Relaxed structures: Hf3Pt2Se10

The amount of I in Hf3Pt2Se10 was varied, by putting it in place of one Se atom (site 5 of 5) in cells of 45, 30 and 15 atoms. In each cell the atoms and the lattice relaxed.

Hf3Pt2Se10 (C2/m), relaxed in rVV10:
{"group": "C2/m", "cell": {"a": 13.957, "b": 3.789, "c": 14.123, "beta": 92.1}, "sites": [["Hf", "2a", 0, 0, 0], ["Hf", "4i", 0.1139, 0.5, 0.7972], ["Pt", "4i", 0.2024, 0, 0.6022], ["Se", "4i", 0.0244, 0, 0.1907], ["Se", "4i", 0.0767, 0.5, 0.61], ["Se", "4i", 0.1369, 0.5, 0.9896], ["Se", "4i", 0.1773, 0, 0.4226], ["Se", "4i", 0.2495, 0, 0.7846]]}

Hf3Pt2Se10 (C2/m), relaxed in r2SCAN+rVV10:
{"group": "C2/m", "cell": {"a": 13.973, "b": 3.73, "c": 13.979, "beta": 90.82}, "sites": [["Hf", "2a", 0, 0, 0], ["Hf", "4i", 0.1149, 0.5, 0.7969], ["Pt", "4i", 0.2031, 0, 0.6015], ["Se", "4i", 0.0214, 0, 0.1896], ["Se", "4i", 0.0806, 0.5, 0.6105], ["Se", "4i", 0.1352, 0.5, 0.9881], ["Se", "4i", 0.1798, 0, 0.4246], ["Se", "4i", 0.2487, 0, 0.7811]]}

Hf3Pt2Se10 (C2/m), relaxed in HSE06+D3(BJ):
{"group": "C2/m", "cell": {"a": 13.476, "b": 3.687, "c": 13.682, "beta": 91.97}, "sites": [["Hf", "2a", 0, 0, 0], ["Hf", "4i", 0.1161, 0.5, 0.7959], ["Pt", "4i", 0.2032, 0, 0.6023], ["Se", "4i", 0.0251, 0, 0.1928], ["Se", "4i", 0.0767, 0.5, 0.6076], ["Se", "4i", 0.1399, 0.5, 0.9907], ["Se", "4i", 0.1762, 0, 0.4228], ["Se", "4i", 0.2453, 0.5, 0.2156]]}

I substituting for Se (site 5 of 5) in Hf3Pt2Se10 (C2/m), 3.33% I, relaxed in r2SCAN+D3(BJ):
45
Lattice="-6.9437 -5.6055 -0.0123 6.9437 -5.6055 0.0123 -0.1704 0 14.0956" pbc="T T T"
Hf -0.016 -7.474 0.007
Se -1.887 -9.343 0.187
Se -1.887 -5.605 0.187
Se -1.88 -1.868 0.175
Se 0.287 -7.474 2.641
Se -6.636 -5.583 2.609
Se 0.308 -3.76 2.622
Hf -1.551 -1.868 2.73
Hf -1.617 -9.346 2.881
Hf -1.617 -5.602 2.881
Se -3.487 -7.474 3.097
Se 3.508 -5.637 3.138
Se -3.436 -3.706 3.126
Se -1.202 -9.302 5.486
Se -1.202 -5.646 5.486
Pt -2.941 -7.474 5.615
Pt 4.051 -5.578 5.64
Pt -2.892 -3.765 5.628
I -0.744 -1.868 5.59
Se 2.45 -7.474 5.992
Se -4.604 -5.64 6.001
Se 2.34 -3.702 6.013
Se -2.648 -7.474 8.091
Se 4.303 -5.586 8.105
Se -2.641 -3.757 8.093
Pt 2.681 -7.474 8.477
Pt -4.288 -5.616 8.473
Pt 2.655 -3.727 8.485
Se 0.959 -9.34 8.612
Se 0.959 -5.608 8.612
Se 0.952 -1.868 8.706
Se 3.304 -7.474 10.99
Se -3.631 -5.591 10.971
Se 3.313 -3.751 10.984
Hf 1.436 -9.33 11.203
Hf 1.436 -5.617 11.203
Hf 1.479 -1.868 11.276
Se -0.462 -7.474 11.438
Se -0.453 -3.73 11.446
Se 6.491 -5.612 11.458
Se 1.723 -9.329 13.892
Se 1.723 -5.619 13.892
Se 1.72 -1.868 13.927
Hf -0.14 -11.173 14.065
Hf -0.14 -3.775 14.065

I substituting for Se (site 5 of 5) in Hf3Pt2Se10 (C2/m), 3.33% I, relaxed in rVV10:
45
Lattice="-6.9597 -5.6952 0.0554 6.9597 -5.6952 -0.0554 -0.3086 0 14.2443" pbc="T T T"
Hf -0.016 -7.594 0.017
Se -1.91 -9.492 0.182
Se -1.91 -5.695 0.182
Se -1.9 -1.898 0.16
Se 0.291 -7.594 2.684
Se -6.644 -5.669 2.715
Se 0.316 -3.823 2.66
Hf -1.564 -1.898 2.735
Hf -1.647 -9.501 2.924
Hf -1.647 -5.686 2.924
Se -3.542 -7.594 3.115
Se 3.473 -5.733 3.089
Se -3.486 -3.759 3.145
Se -1.225 -9.449 5.561
Se -1.225 -5.738 5.561
Pt 4.004 -5.666 5.647
Pt -3.011 -7.594 5.691
Pt -2.956 -3.826 5.702
I -0.744 -1.898 5.656
Se 2.363 -7.594 6.002
Se 2.24 -3.764 6.03
Se -4.72 -5.728 6.085
Se -2.71 -7.594 8.226
Se 4.258 -5.676 8.167
Se -2.702 -3.816 8.222
Pt 2.59 -7.594 8.549
Pt -4.395 -5.706 8.618
Pt 2.565 -3.786 8.562
Se 0.823 -9.492 8.689
Se 0.823 -5.695 8.689
Se 0.82 -1.898 8.81
Se 3.225 -7.594 11.119
Se 3.238 -3.817 11.115
Se -3.722 -5.675 11.171
Hf 1.327 -9.476 11.307
Hf 1.327 -5.711 11.307
Hf 1.389 -1.898 11.401
Se -0.599 -7.594 11.549
Se 6.371 -5.704 11.502
Se -0.589 -3.788 11.557
Se 1.618 -9.475 14.046
Se 1.618 -5.712 14.046
Se 1.614 -1.898 14.088
Hf -0.264 -11.341 14.207
Hf -0.264 -3.847 14.207

I substituting for Se (site 5 of 5) in Hf3Pt2Se10 (C2/m), 3.33% I, relaxed in r2SCAN+rVV10:
45
Lattice="-6.9579 -5.6062 -0.0206 6.9579 -5.6062 0.0206 -0.154 0 14.0976" pbc="T T T"
Hf -0.016 -7.475 0.007
Se -1.889 -9.345 0.183
Se -1.889 -5.605 0.183
Se -1.882 -1.869 0.172
Se 0.283 -7.475 2.642
Se -6.654 -5.584 2.603
Se 0.304 -3.76 2.623
Hf -1.557 -1.869 2.728
Hf -1.624 -9.348 2.88
Hf -1.624 -5.602 2.88
Se -3.496 -7.475 3.093
Se 3.514 -5.637 3.143
Se -3.444 -3.706 3.122
Se -1.202 -9.303 5.484
Se -1.202 -5.647 5.484
Pt -2.943 -7.475 5.611
Pt 4.065 -5.578 5.645
Pt -2.893 -3.766 5.625
I -0.746 -1.869 5.59
Se 2.463 -7.475 5.998
Se -4.605 -5.64 5.998
Se 2.353 -3.704 6.019
Se -2.645 -7.475 8.087
Se 4.321 -5.586 8.11
Se -2.637 -3.758 8.089
Pt 2.699 -7.475 8.483
Pt -4.286 -5.616 8.47
Pt 2.672 -3.727 8.491
Se 0.976 -9.341 8.616
Se 0.976 -5.609 8.616
Se 0.967 -1.869 8.708
Se 3.33 -7.475 10.997
Se -3.62 -5.592 10.968
Se 3.338 -3.752 10.989
Hf 1.459 -9.332 11.207
Hf 1.459 -5.618 11.207
Hf 1.503 -1.869 11.277
Se -0.441 -7.475 11.439
Se -0.432 -3.731 11.447
Se 6.526 -5.613 11.467
Se 1.742 -9.331 13.898
Se 1.742 -5.619 13.898
Se 1.74 -1.869 13.932
Hf -0.122 -11.174 14.067
Hf -0.122 -3.775 14.067

I substituting for Se (site 5 of 5) in Hf3Pt2Se10 (C2/m), 5% I, relaxed in r2SCAN+D3(BJ) (doubtful: the cells may differ in a second way, such as a distortion that only some of them made, so their differences needn't come from the stated change):
30
Lattice="-6.9379 1.8899 -0.0342 -0.0177 7.4966 -0.0227 0.142 -3.7066 -14.1412" pbc="T T T"
Se -1.75 -1.826 -13.969
Se -1.743 1.92 -13.961
Se -6.486 1.958 -11.579
Se -6.494 5.687 -11.574
Hf -1.405 -1.827 -11.413
Hf -1.474 1.943 -11.254
Se -3.282 0.024 -10.988
Se -3.302 3.822 -11.044
Se -1.056 1.926 -8.654
I -0.627 -1.752 -8.549
Pt -2.755 0.049 -8.476
Pt -2.789 3.757 -8.543
Se -4.382 5.638 -8.158
Se -4.494 1.803 -8.123
Se -2.524 3.739 -6.078
Se -2.505 0.028 -6.008
Pt -4.164 1.872 -5.655
Pt -4.137 5.627 -5.672
Se -5.853 3.76 -5.528
Se -5.866 7.479 -5.479
Se -3.479 1.908 -3.164
Se -3.483 5.633 -3.164
Hf -5.352 3.774 -2.93
Hf -5.321 7.514 -2.929
Se -0.298 -0.007 -2.653
Se -0.306 3.754 -2.665
Se -5.062 3.773 -0.259
Se -5.048 7.525 -0.243
Hf -6.912 1.874 -0.069
Hf -6.926 5.673 -0.071

I substituting for Se (site 5 of 5) in Hf3Pt2Se10 (C2/m), 5% I, relaxed in rVV10 (doubtful: the cells may differ in a second way, such as a distortion that only some of them made, so their differences needn't come from the stated change):
30
Lattice="-6.9082 1.907 0.0298 -0.0019 7.6213 -0.0128 0.26 -3.7868 -14.3359" pbc="T T T"
Se -1.65 -1.87 -14.191
Se -1.628 1.935 -14.148
Se -6.312 1.948 -11.671
Se -6.316 5.747 -11.664
Hf -1.287 -1.871 -11.63
Hf -1.356 1.956 -11.402
Se -3.194 3.873 -11.174
Se -3.187 0.005 -11.128
Se -0.914 1.925 -8.762
I -0.539 -1.834 -8.684
Pt -2.68 0.037 -8.559
Pt -2.685 3.794 -8.613
Se -4.437 1.858 -8.184
Se -4.325 5.71 -8.22
Se -2.415 3.783 -6.087
Se -2.409 0.009 -6.036
Pt -4.114 1.891 -5.654
Pt -4.076 5.708 -5.674
Se -5.852 3.815 -5.537
Se -5.864 7.595 -5.49
Se -3.405 1.922 -3.118
Se -3.402 5.709 -3.116
Hf -5.302 3.822 -2.925
Hf -5.258 7.626 -2.935
Se -0.31 -0.005 -2.691
Se -0.309 3.819 -2.699
Se -4.999 3.818 -0.203
Se -4.969 7.632 -0.179
Hf -6.861 1.881 -0.02
Hf -6.865 5.763 -0.018

I substituting for Se (site 5 of 5) in Hf3Pt2Se10 (C2/m), 5% I, relaxed in r2SCAN+rVV10 (doubtful: the cells may differ in a second way, such as a distortion that only some of them made, so their differences needn't come from the stated change):
30
Lattice="-6.9498 1.8899 -0.0402 -0.0174 7.4979 -0.0218 0.1294 -3.7088 -14.1403" pbc="T T T"
Se -1.766 -1.828 -13.972
Se -1.758 1.919 -13.963
Se -6.515 1.955 -11.582
Se -6.523 5.685 -11.577
Hf -1.425 -1.83 -11.414
Hf -1.494 1.94 -11.253
Se -3.305 0.022 -10.992
Se -3.324 3.82 -11.048
Se -1.069 1.924 -8.655
I -0.642 -1.755 -8.548
Pt -2.769 0.048 -8.479
Pt -2.802 3.758 -8.547
Se -4.397 5.639 -8.16
Se -4.507 1.806 -8.125
Se -2.533 3.739 -6.081
Se -2.515 0.028 -6.011
Pt -4.174 1.872 -5.657
Pt -4.146 5.628 -5.674
Se -5.863 3.761 -5.53
Se -5.876 7.48 -5.482
Se -3.481 1.908 -3.166
Se -3.485 5.633 -3.166
Hf -5.356 3.774 -2.933
Hf -5.325 7.515 -2.932
Se -0.293 -0.007 -2.654
Se -0.301 3.754 -2.666
Se -5.071 3.773 -0.26
Se -5.057 7.526 -0.244
Hf -6.924 1.873 -0.075
Hf -6.938 5.673 -0.076

I substituting for Se (site 5 of 5) in Hf3Pt2Se10 (C2/m), 5% I, relaxed in HSE06+D3(BJ) (doubtful: the cells may differ in a second way, such as a distortion that only some of them made, so their differences needn't come from the stated change):
30
Lattice="-6.7026 1.8582 0.0375 -0.0091 7.3995 -0.0171 0.2755 -3.6677 -13.8325" pbc="T T T"
Se -1.616 -1.811 -13.689
Se -1.603 1.885 -13.679
Se -6.121 1.913 -11.202
Se -6.127 5.594 -11.198
Hf -1.288 -1.813 -11.125
Hf -1.344 1.904 -10.982
Se -3.169 0.021 -10.771
Se -3.178 3.762 -10.821
Se -0.88 1.885 -8.418
Pt -2.601 3.703 -8.35
I -0.489 -1.755 -8.324
Pt -2.586 0.04 -8.288
Se -4.197 5.558 -7.959
Se -4.312 1.795 -7.931
Se -2.322 3.686 -5.9
Se -2.311 0.023 -5.839
Pt -3.958 1.85 -5.483
Pt -3.926 5.55 -5.495
Se -5.642 3.713 -5.376
Se -5.64 7.385 -5.304
Se -3.228 1.871 -3.023
Se -3.228 5.547 -3.015
Hf -5.102 3.711 -2.813
Hf -5.07 7.403 -2.783
Se -0.29 -0.007 -2.636
Se -0.294 3.704 -2.645
Se -4.82 3.714 -0.149
Se -4.807 7.416 -0.12
Hf -6.682 1.846 0.01
Hf -6.69 5.583 0.009

I substituting for Se (site 5 of 5) in Hf3Pt2Se10 (C2/m), 10% I, relaxed in r2SCAN+D3(BJ):
15
Lattice="0 -3.7718 0 -6.849 1.8859 -0.0704 0.0321 0 -14.4157" pbc="T T T"
Se -1.857 -1.886 -14.217
Se -6.422 -1.886 -11.928
Hf -1.443 -1.886 -11.671
Se -3.241 0 -11.097
I -0.691 -1.886 -8.787
Pt -2.813 0 -8.573
Se -4.418 -1.886 -8.207
Se -2.549 0 -6.117
Pt -4.194 -1.886 -5.725
Se -5.928 0 -5.609
Se -3.499 -1.886 -3.245
Hf -5.335 0 -3.084
Se -0.389 0 -2.679
Se -4.982 0 -0.365
Hf -6.806 -1.886 -0.168

I substituting for Se (site 5 of 5) in Hf3Pt2Se10 (C2/m), 10% I, relaxed in rVV10:
15
Lattice="0 -3.8307 0 -6.8578 1.9154 0.0027 0.1876 0 -14.5729" pbc="T T T"
Se -1.716 -1.915 -14.4
Se -6.271 -1.915 -11.971
Hf -1.315 -1.915 -11.831
Se -3.135 0 -11.225
I -0.575 -1.915 -8.88
Pt -2.732 0 -8.642
Se -4.382 -1.915 -8.263
Se -2.469 0 -6.127
Pt -4.162 -1.915 -5.717
Se -5.95 0 -5.597
Se -3.44 -1.915 -3.187
Hf -5.301 0 -3.059
Se -0.379 0 -2.71
Se -4.942 0 -0.28
Hf -6.781 -1.915 -0.1

I substituting for Se (site 5 of 5) in Hf3Pt2Se10 (C2/m), 10% I, relaxed in r2SCAN+rVV10:
15
Lattice="0 -3.772 0 -6.8594 1.886 -0.0776 0.0168 0 -14.4163" pbc="T T T"
Se -1.875 -1.886 -14.221
Se -6.45 -1.886 -11.934
Hf -1.464 -1.886 -11.673
Se -3.264 0 -11.101
I -0.708 -1.886 -8.788
Pt -2.828 0 -8.578
Se -4.434 -1.886 -8.21
Se -2.559 0 -6.121
Pt -4.205 -1.886 -5.728
Se -5.94 0 -5.616
Se -3.502 -1.886 -3.248
Hf -5.34 0 -3.092
Se -0.386 0 -2.68
Se -4.989 0 -0.369
Hf -6.815 -1.886 -0.176
